Relaxed structures: Ta4VB6

In Ta4VB6, every Ta atom was replaced by Nb or W. Each began in the structure of Ta4VB6, and the atoms and the lattice relaxed within its symmetry.

Ta4VB6 (Cmmm), relaxed in PBEsol (GPAW):
{"group": "Cmmm", "cell": {"a": 3.103, "b": 22.42, "c": 3.241}, "sites": [["B", "4i", 0, 0.2733, 0], ["B", "4j", 0, 0.0794, 0.5], ["B", "4j", 0, 0.462, 0.5], ["Ta", "4i", 0, 0.3874, 0], ["Ta", "4j", 0, 0.1934, 0.5], ["V", "2a", 0, 0, 0]]}

Ta4VB6 (Cmmm), relaxed in SOGGA11 (VASP):
{"group": "Cmmm", "cell": {"a": 3.132, "b": 22.717, "c": 3.313}, "sites": [["B", "4i", 0, 0.2729, 0], ["B", "4j", 0, 0.0791, 0.5], ["B", "4j", 0, 0.4621, 0.5], ["Ta", "4i", 0, 0.3874, 0], ["Ta", "4j", 0, 0.1934, 0.5], ["V", "2a", 0, 0, 0]]}

Nb4VB6 (Cmmm), relaxed in PBEsol (GPAW):
{"group": "Cmmm", "cell": {"a": 3.107, "b": 22.468, "c": 3.239}, "sites": [["B", "4i", 0, 0.2727, 0], ["B", "4j", 0, 0.0789, 0.5], ["B", "4j", 0, 0.4619, 0.5], ["Nb", "4i", 0, 0.3876, 0], ["Nb", "4j", 0, 0.1934, 0.5], ["V", "2a", 0, 0, 0]]}

Nb4VB6 (Cmmm), relaxed in SOGGA11 (VASP):
{"group": "Cmmm", "cell": {"a": 3.126, "b": 22.67, "c": 3.294}, "sites": [["B", "4i", 0, 0.2724, 0], ["B", "4j", 0, 0.079, 0.5], ["B", "4j", 0, 0.4619, 0.5], ["Nb", "4i", 0, 0.3874, 0], ["Nb", "4j", 0, 0.1934, 0.5], ["V", "2a", 0, 0, 0]]}

W4VB6 (Cmmm), relaxed in PBEsol (GPAW):
{"group": "Cmmm", "cell": {"a": 3.053, "b": 22.193, "c": 3.119}, "sites": [["B", "4i", 0, 0.2733, 0], ["B", "4j", 0, 0.0807, 0.5], ["B", "4j", 0, 0.4613, 0.5], ["V", "2a", 0, 0, 0], ["W", "4i", 0, 0.386, 0], ["W", "4j", 0, 0.1945, 0.5]]}

W4VB6 (Cmmm), relaxed in SOGGA11 (VASP):
{"group": "Cmmm", "cell": {"a": 3.077, "b": 22.393, "c": 3.175}, "sites": [["B", "4i", 0, 0.2729, 0], ["B", "4j", 0, 0.0808, 0.5], ["B", "4j", 0, 0.461, 0.5], ["V", "2a", 0, 0, 0], ["W", "4i", 0, 0.3856, 0], ["W", "4j", 0, 0.1945, 0.5]]}

W4VB6 (Cmmm), held on the lattice of Ta4VB6, relaxed in r2SCAN (VASP):
{"group": "Cmmm", "cell": {"a": 3.114, "b": 22.493, "c": 3.255}, "sites": [["B", "4i", 0, 0.2733, 0], ["B", "4j", 0, 0.0814, 0.5], ["B", "4j", 0, 0.461, 0.5], ["V", "2a", 0, 0, 0], ["W", "4i", 0, 0.386, 0], ["W", "4j", 0, 0.1949, 0.5]]}

W4VB6 (Cmmm), held on the lattice of Ta4VB6, relaxed in PBEsol (GPAW):
{"group": "Cmmm", "cell": {"a": 3.103, "b": 22.42, "c": 3.241}, "sites": [["B", "4i", 0, 0.2735, 0], ["B", "4j", 0, 0.0816, 0.5], ["B", "4j", 0, 0.4609, 0.5], ["V", "2a", 0, 0, 0], ["W", "4i", 0, 0.3859, 0], ["W", "4j", 0, 0.1949, 0.5]]}

W4VB6 (Cmmm), held on the lattice of Ta4VB6, relaxed in SOGGA11 (VASP):
{"group": "Cmmm", "cell": {"a": 3.133, "b": 22.716, "c": 3.312}, "sites": [["B", "4i", 0, 0.2729, 0], ["B", "4j", 0, 0.0814, 0.5], ["B", "4j", 0, 0.4607, 0.5], ["V", "2a", 0, 0, 0], ["W", "4i", 0, 0.3855, 0], ["W", "4j", 0, 0.195, 0.5]]}
